Relaxed structures: CdTiSb2

In CdTiSb2, every Sb atom was replaced by P, As or Bi. Each began in the structure of CdTiSb2, and the atoms and the lattice relaxed within its symmetry.

CdTiBi2 (R3m), held on the lattice of CdTiSb2, relaxed in PBEsol (GPAW):
{"group": "R3m", "cell": {"a": 4.461, "c": 17.678}, "sites": [["Bi", "3a", 0, 0, 0.3262], ["Bi", "3a", 0, 0, 0.8746], ["Cd", "3a", 0, 0, 0.4824], ["Ti", "3a", 0, 0, 0.0668]]}
